Relaxed structures: AlNbO4

In AlNbO4, every Al atom was replaced by Ga or In. Each began in the structure of AlNbO4, and the atoms and the lattice relaxed within its symmetry.

AlNbO4 (F-43m), relaxed in SCAN+rVV10 (VASP):
{"group": "F-43m", "cell": {"a": 8.25}, "sites": [["Al", "4a", 0, 0, 0], ["Nb", "4c", 0.25, 0.25, 0.25], ["O", "16e", 0.1219, 0.1219, 0.1219]]}

GaNbO4 (F-43m), relaxed in PBEsol (VASP):
{"group": "F-43m", "cell": {"a": 8.431}, "sites": [["Ga", "4a", 0, 0, 0], ["Nb", "4c", 0.25, 0.25, 0.25], ["O", "16e", 0.1246, 0.1246, 0.1246]]}

GaNbO4 (F-43m), relaxed in SCAN+rVV10 (VASP):
{"group": "F-43m", "cell": {"a": 8.417}, "sites": [["Ga", "4a", 0, 0, 0], ["Nb", "4c", 0.25, 0.25, 0.25], ["O", "16e", 0.1245, 0.1245, 0.1245]]}

InNbO4 (F-43m), relaxed in HSE06 (VASP):
{"group": "F-43m", "cell": {"a": 8.876}, "sites": [["In", "4a", 0, 0, 0], ["Nb", "4c", 0.25, 0.25, 0.25], ["O", "16e", 0.1313, 0.1313, 0.1313]]}

InNbO4 (F-43m), relaxed in PBEsol (VASP):
{"group": "F-43m", "cell": {"a": 8.897}, "sites": [["In", "4a", 0, 0, 0], ["Nb", "4c", 0.25, 0.25, 0.25], ["O", "16e", 0.1311, 0.1311, 0.1311]]}

InNbO4 (F-43m), relaxed in SCAN+rVV10 (VASP):
{"group": "F-43m", "cell": {"a": 8.882}, "sites": [["In", "4a", 0, 0, 0], ["Nb", "4c", 0.25, 0.25, 0.25], ["O", "16e", 0.131, 0.131, 0.131]]}

GaNbO4 (F-43m), held on the lattice of AlNbO4, relaxed in HSE06 (VASP):
{"group": "F-43m", "cell": {"a": 8.249}, "sites": [["Ga", "4a", 0, 0, 0], ["Nb", "4c", 0.25, 0.25, 0.25], ["O", "16e", 0.1242, 0.1242, 0.1242]]}

GaNbO4 (F-43m), held on the lattice of AlNbO4, relaxed in PBEsol (VASP):
{"group": "F-43m", "cell": {"a": 8.282}, "sites": [["Ga", "4a", 0, 0, 0], ["Nb", "4c", 0.25, 0.25, 0.25], ["O", "16e", 0.124, 0.124, 0.124]]}

GaNbO4 (F-43m), held on the lattice of AlNbO4, relaxed in r2SCAN (VASP):
{"group": "F-43m", "cell": {"a": 8.272}, "sites": [["Ga", "4a", 0, 0, 0], ["Nb", "4c", 0.25, 0.25, 0.25], ["O", "16e", 0.1239, 0.1239, 0.1239]]}

GaNbO4 (F-43m), held on the lattice of AlNbO4, relaxed in SCAN+rVV10 (VASP):
{"group": "F-43m", "cell": {"a": 8.25}, "sites": [["Ga", "4a", 0, 0, 0], ["Nb", "4c", 0.25, 0.25, 0.25], ["O", "16e", 0.1239, 0.1239, 0.1239]]}
